Relaxed structures: SrCaGaSi

In SrCaGaSi, one Ca atom in 7 was replaced by Na, La or W. All runs used one cell of 28 atoms, in which the atoms and the lattice relaxed.

SrCaGaSi (started in Amm2), relaxed in HSE06 (our DFT code):
{"group": "C2", "cell": {"a": 4.583, "b": 11.537, "c": 4.159, "beta": 90.01}, "sites": [["Ca", "2b", 0, 0.7205, 0.5], ["Ga", "2a", 0, 0.2903, 0], ["Si", "2b", 0, 0.4186, 0.5], ["Sr", "2a", 0, 0.9997, 0]]}

SrCaGaSi (started in Amm2), relaxed in HSEsol (our DFT code):
{"group": "C2", "cell": {"a": 4.533, "b": 11.436, "c": 4.121, "beta": 90.01}, "sites": [["Ca", "2b", 0, 0.7202, 0.5], ["Ga", "2a", 0, 0.2904, 0], ["Si", "2b", 0, 0.4185, 0.5], ["Sr", "2a", 0, 0.9999, 0]]}

SrCaGaSi (Amm2), relaxed in rev-vdW-DF2 (CP2K):
{"group": "Amm2", "cell": {"a": 4.165, "b": 4.549, "c": 11.405}, "sites": [["Ca", "2b", 0.5, 0, 0.28], ["Ga", "2a", 0, 0, 0.712], ["Si", "2b", 0.5, 0, 0.5791], ["Sr", "2a", 0, 0, 0.9998]]}

Na substituting for Ca in SrCaGaSi (Amm2), 1 in 7, relaxed in r2SCAN (our DFT code):
28
Lattice="4.1448 -6.8535 -5.764 4.1448 -6.8535 5.764 -4.1446 -9.1379 0" pbc="T T T"
Ca 2.078 -18.31 -3.238
Ca 2.067 -13.673 -3.238
Ca 2.069 -9.137 -3.204
Ca 2.068 -4.594 -3.227
Ga 4.128 -6.864 -2.471
Ga -0.008 -11.473 -2.391
Ga 4.145 -11.422 -2.39
Ga -0.017 -6.811 -2.403
Si 2.073 -15.991 -1.075
Si -2.061 -11.478 -0.931
Si 2.075 -11.42 -0.923
Si 6.215 -11.425 -0.923
Si 2.076 -6.865 -0.949
Sr 4.109 -18.216 0.027
Sr 0.036 -13.767 0.027
Sr 4.118 -13.741 0.019
Sr -0.022 -9.133 -0.029
Sr 4.171 -9.104 0.019
Sr 0 -4.569 0.027
Ca 2.077 -11.398 2.537
Na 2.073 -15.991 2.574
Ca 2.075 -6.854 2.56
Ga 0.017 -9.128 3.293
Ga 0.009 -13.657 3.373
Ga 4.162 -9.18 3.361
Si 2.062 -13.651 4.833
Si 2.069 -9.127 4.815
Sr 0.022 -15.996 5.735

Na substituting for Ca in SrCaGaSi (Amm2), 1 in 7, relaxed in PBEsol (our DFT code) (doubtful: it relaxed to a cell whose proportions differ from the given one's by over 8%):
28
Lattice="4.1108 -6.7643 -5.7079 4.1108 -6.7643 5.7079 -4.1101 -9.0186 0" pbc="T T T"
Ca 2.061 -18.071 -3.219
Ca 2.05 -13.495 -3.219
Ca 2.051 -9.02 -3.185
Ca 2.051 -4.534 -3.207
Ga -0.008 -11.327 -2.371
Ga 4.111 -11.274 -2.37
Ga 4.09 -6.775 -2.45
Ga -0.017 -6.718 -2.383
Si 2.056 -15.783 -1.054
Si -2.044 -11.335 -0.906
Si 2.059 -11.27 -0.903
Si 6.163 -11.277 -0.903
Si 2.059 -6.777 -0.928
Sr 4.075 -17.979 0.031
Sr 0.037 -13.587 0.031
Sr 4.085 -13.56 0.023
Sr -0.022 -9.014 -0.024
Sr 4.137 -8.987 0.023
Sr 0 -4.509 0.034
Na 2.056 -15.783 2.522
Ca 2.061 -11.249 2.501
Ca 2.061 -6.763 2.523
Ga 0.009 -13.475 3.336
Ga 4.128 -9.065 3.325
Ga 0.021 -9.008 3.258
Si 2.045 -13.466 4.802
Si 2.052 -9.006 4.78
Sr 0.023 -15.788 5.683

Na substituting for Ca in SrCaGaSi (Amm2), 1 in 7, relaxed in HSE06 (our DFT code):
28
Lattice="4.1499 -6.8666 -5.7881 4.1499 -6.8666 5.7881 -4.1496 -9.1553 0" pbc="T T T"
Ca 2.084 -18.344 -3.263
Ca 2.066 -13.7 -3.263
Ca 2.068 -4.605 -3.251
Ca 2.072 -9.155 -3.232
Ga 4.132 -6.877 -2.474
Ga -0.014 -11.489 -2.392
Ga 4.15 -11.444 -2.392
Ga -0.021 -6.83 -2.406
Si 2.075 -16.022 -1.071
Si -2.063 -11.503 -0.923
Si 2.077 -11.443 -0.923
Si 6.223 -11.446 -0.923
Si 2.078 -6.879 -0.949
Sr 4.114 -18.249 0.025
Sr 0.037 -13.795 0.025
Sr 4.123 -13.77 0.016
Sr -0.02 -9.15 -0.03
Sr 4.177 -9.119 0.016
Sr 0 -4.578 0.023
Ca 2.082 -11.417 2.537
Na 2.075 -16.022 2.57
Ca 2.078 -6.867 2.556
Ga 0.018 -9.145 3.314
Ga 0.015 -13.688 3.396
Ga 4.171 -9.191 3.382
Si 2.072 -9.143 4.84
Si 2.064 -13.675 4.865
Sr 0.02 -16.027 5.758

La substituting for Ca in SrCaGaSi (Amm2), 1 in 7, relaxed in r2SCAN (our DFT code):
28
Lattice="4.1618 -6.8961 -5.741 4.1618 -6.8961 5.741 -4.1609 -9.1942 0" pbc="T T T"
Ca 2.079 -18.373 -3.175
Ca 2.084 -13.808 -3.175
Ca 2.081 -9.2 -3.183
Ca 2.081 -4.586 -3.185
Ga 0.003 -16.088 -2.403
Ga 4.16 -16.092 -2.403
Ga 0.017 -11.466 -2.427
Ga 4.162 -11.493 -2.425
Ga 0.022 -6.924 -2.421
Si -2.084 -11.463 -0.966
Si 2.082 -16.09 -0.903
Si 2.088 -11.499 -0.937
Si 6.236 -11.487 -0.937
Si 2.09 -6.885 -0.931
Sr 4.182 -18.422 -0.02
Sr -0.019 -13.758 -0.02
Sr 4.181 -13.772 -0.015
Sr 8.305 -13.791 0.01
Sr 0.019 -9.195 0.01
Sr 4.143 -9.214 -0.015
Sr 0 -4.597 -0.01
La 2.082 -16.09 2.5
Ca 2.081 -11.505 2.556
Ca 2.081 -6.891 2.558
Ga -0.015 -13.818 3.314
Ga 4.14 -9.167 3.32
Si 2.085 -13.822 4.775
Si 2.072 -9.205 4.81

La substituting for Ca in SrCaGaSi (Amm2), 1 in 7, relaxed in PBEsol (our DFT code) (doubtful: it relaxed to a cell whose proportions differ from the given one's by over 8%):
28
Lattice="4.1236 -6.7909 -5.6933 4.1236 -6.7909 5.6933 -4.1233 -9.0544 0" pbc="T T T"
Sr 4.106 -6.791 -5.678
Ca 2.058 -18.093 -3.161
Ca 2.066 -13.598 -3.161
Ca 2.064 -9.058 -3.169
Ca 2.063 -4.512 -3.17
Ga 4.121 -15.851 -2.388
Ga 0.003 -15.84 -2.388
Ga 0.018 -11.28 -2.408
Ga 4.124 -11.318 -2.405
Ga 0.021 -6.827 -2.404
Si -2.065 -11.282 -0.953
Si 2.062 -15.845 -0.884
Si 2.069 -11.324 -0.918
Si 6.179 -11.312 -0.918
Si 2.07 -6.778 -0.912
Sr 4.144 -18.141 -0.011
Sr -0.02 -13.55 -0.011
Sr 4.142 -13.568 -0.007
Sr 0.018 -9.055 0.015
Sr 4.105 -9.069 -0.007
Sr 0 -4.527 -0.003
La 2.062 -15.845 2.452
Ca 2.061 -11.333 2.523
Ca 2.06 -6.787 2.524
Ga -0.017 -13.619 3.285
Ga 4.103 -9.018 3.289
Si 2.065 -13.618 4.741
Si 2.054 -9.067 4.781

La substituting for Ca in SrCaGaSi (Amm2), 1 in 7, relaxed in HSE06 (our DFT code):
28
Lattice="4.1681 -6.9048 -5.7615 4.1681 -6.9048 5.7615 -4.1681 -9.2063 0" pbc="T T T"
Ca 2.082 -18.398 -3.197
Ca 2.086 -13.824 -3.197
Ca 2.08 -9.214 -3.206
Ca 2.083 -4.587 -3.21
Ga 0.004 -16.11 -2.401
Ga 4.165 -16.112 -2.401
Ga 0.016 -11.47 -2.43
Ga 4.168 -11.508 -2.426
Ga 0.021 -6.945 -2.426
Si -2.088 -11.47 -0.969
Si 2.084 -16.111 -0.895
Si 2.091 -11.515 -0.932
Si 6.245 -11.501 -0.932
Si 2.094 -6.891 -0.928
Sr 4.189 -18.45 -0.023
Sr -0.021 -13.773 -0.023
Sr 4.187 -13.789 -0.018
Sr 8.315 -13.809 0.009
Sr 0.021 -9.207 0.009
Sr 4.149 -9.227 -0.018
Sr 0 -4.603 -0.015
La 2.084 -16.111 2.509
Ca 2.085 -11.524 2.552
Ca 2.088 -6.898 2.556
Ga -0.016 -13.847 3.332
Ga 4.147 -9.166 3.336
Si 2.088 -13.847 4.792
Si 2.074 -9.22 4.833

W substituting for Ca in SrCaGaSi (Amm2), 1 in 7, relaxed in r2SCAN (our DFT code):
28
Lattice="4.1091 -6.6527 -5.8239 4.1091 -6.6527 5.8239 -4.1164 -8.8748 0" pbc="T T T"
Sr 4.029 -6.654 -5.742
Ca 2.103 -17.811 -3.248
Ca 1.994 -13.242 -3.248
Ca 2.003 -8.883 -3.225
Ca 2.009 -4.433 -3.199
Ga 4.107 -11.089 -2.478
Ga -0.136 -10.882 -2.516
Ga 4.073 -6.682 -2.516
Si 2.049 -15.527 -1.166
Si 2.059 -11.061 -1.025
Si 6.155 -11.117 -1.025
Si -2.049 -10.953 -0.996
Si 2.05 -6.658 -1.007
Sr 4.044 -17.718 -0.017
Sr 4.012 -13.371 0.018
Sr 0.054 -13.335 -0.017
Sr 4.202 -8.808 0.018
Sr -0.002 -4.436 -0.048
Sr 0.075 -8.871 0.082
Ca 2.096 -11.093 2.625
Ca 2.102 -6.643 2.599
W 2.049 -15.527 3.249
Ga 0.125 -13.518 3.308
Ga 3.978 -13.512 3.332
Ga 0.032 -8.844 3.307
Ga 4.236 -8.666 3.332
Si 2.038 -13.447 4.828
Si 2.055 -8.868 4.817

W substituting for Ca in SrCaGaSi (Amm2), 1 in 7, relaxed in PBEsol (our DFT code) (doubtful: it relaxed to a cell whose proportions differ from the given one's by over 8%):
28
Lattice="4.0783 -6.5442 -5.7587 4.0783 -6.5442 5.7587 -4.0849 -8.7296 0" pbc="T T T"
Sr 4.006 -6.543 -5.674
Ca 1.978 -13.03 -3.234
Ca 2.003 -8.743 -3.225
Ca 1.991 -4.354 -3.18
Ga -0.127 -10.693 -2.492
Ga 4.044 -6.574 -2.477
Ga 4.076 -10.908 -2.447
Si 2.034 -15.273 -1.114
Si 2.038 -10.879 -1
Si 6.115 -10.937 -1
Si -2.035 -10.772 -0.964
Si 2.027 -6.554 -0.985
Sr 4.019 -17.432 -0.005
Sr 0.049 -13.114 -0.005
Sr 3.982 -13.148 0.035
Sr 4.17 -8.668 0.035
Sr -0.002 -4.364 -0.039
Sr 0.068 -8.73 0.084
Ca -1.988 -10.972 2.524
Ca 2.072 -6.529 2.533
Ca 2.083 -10.918 2.579
W 2.034 -15.273 3.16
Ga 0.117 -13.309 3.267
Ga 3.957 -13.313 3.288
Ga 0.03 -8.698 3.281
Ga 4.196 -8.503 3.288
Si 2.024 -13.23 4.795
Si 2.048 -8.718 4.774

W substituting for Ca in SrCaGaSi (Amm2), 1 in 7, relaxed in HSE06 (our DFT code):
28
Lattice="4.1115 -6.658 -5.8535 4.1115 -6.658 5.8535 -4.1182 -8.8815 0" pbc="T T T"
Sr 4.05 -6.658 -5.77
Ca 1.987 -13.254 -3.277
Ca 2 -8.886 -3.254
Ca 2.003 -4.448 -3.207
Ga 4.11 -11.098 -2.489
Ga -0.162 -10.876 -2.524
Ga 4.07 -6.699 -2.515
Si 2.05 -15.539 -1.166
Si 2.052 -11.067 -1.047
Si 6.167 -11.129 -1.047
Si -2.047 -10.971 -0.986
Si 2.047 -6.675 -0.998
Sr -0.002 -4.44 -0.053
Sr 4.056 -17.744 -0.032
Sr 4.01 -13.37 0.009
Sr 0.045 -13.333 -0.032
Sr 4.209 -8.826 0.009
Sr 0.058 -8.88 0.084
Ca -1.998 -11.165 2.577
Ca 2.104 -11.089 2.646
Ca 2.108 -6.652 2.599
W 2.05 -15.539 3.252
Ga 0.151 -13.543 3.33
Ga 0.038 -8.839 3.338
Ga 3.96 -13.539 3.361
Ga 4.259 -8.657 3.361
Si 2.036 -13.448 4.868
Si 2.061 -8.863 4.856

W substituting for Ca in SrCaGaSi (Amm2), 1 in 7, relaxed in HSEsol (our DFT code):
28
Lattice="4.0755 -6.5882 -5.786 4.0755 -6.5882 5.786 -4.0817 -8.7881 0" pbc="T T T"
Sr 4.019 -6.586 -5.699
Ca 1.971 -13.118 -3.242
Ca 1.988 -8.793 -3.229
Ca 1.989 -4.394 -3.178
Ga 4.074 -10.981 -2.459
Ga -0.155 -10.757 -2.496
Ga 4.037 -6.629 -2.476
Si 2.033 -15.375 -1.129
Si 6.115 -11.015 -1.03
Si -2.028 -10.854 -0.975
Si 2.032 -10.948 -1.03
Si 2.025 -6.608 -0.986
Sr -0.002 -4.393 -0.053
Sr 4.025 -17.56 -0.027
Sr 0.04 -13.191 -0.027
Sr 3.976 -13.226 0.016
Sr 4.172 -8.737 0.016
Sr 0.053 -8.788 0.087
Ca -1.98 -11.045 2.544
Ca 2.083 -10.98 2.608
Ca 2.084 -6.582 2.557
W 2.033 -15.375 3.183
Ga 0.145 -13.405 3.29
Ga 3.929 -13.405 3.321
Ga 0.035 -8.745 3.31
Ga 4.218 -8.558 3.321
Si 2.019 -13.309 4.811
Si 2.047 -8.766 4.8

W substituting for Ca in SrCaGaSi (Amm2), 1 in 7, relaxed in rev-vdW-DF2 (CP2K):
28
Lattice="4.1251 -6.6112 -5.7628 4.1251 -6.6112 5.7628 -4.1316 -8.8189 0" pbc="T T T"
Sr 4.041 -6.614 -5.69
Ca 2.001 -13.162 -3.236
Ca 2.021 -8.83 -3.22
Ca 2.012 -4.411 -3.196
Ga 4.123 -11.02 -2.466
Ga -0.128 -10.822 -2.518
Ga 4.094 -6.636 -2.498
Si 2.057 -15.429 -1.091
Si 2.069 -10.992 -0.969
Si 6.177 -11.048 -0.969
Si -2.06 -10.879 -0.952
Si 2.062 -6.609 -0.954
Sr 4.061 -17.617 -0.006
Sr 4.033 -13.285 0.035
Sr 0.054 -13.242 -0.006
Sr 4.214 -8.755 0.035
Sr -0.002 -4.409 -0.038
Sr 0.08 -8.814 0.073
Ca -2.011 -11.086 2.527
Ca 2.101 -6.598 2.543
Ca 2.109 -11.017 2.567
W 2.057 -15.429 3.178
Ga 0.118 -13.425 3.245
Ga 4.008 -13.412 3.264
Ga 0.027 -8.792 3.264
Ga 4.238 -8.628 3.264
Si 2.049 -13.369 4.81
Si 2.059 -8.819 4.809
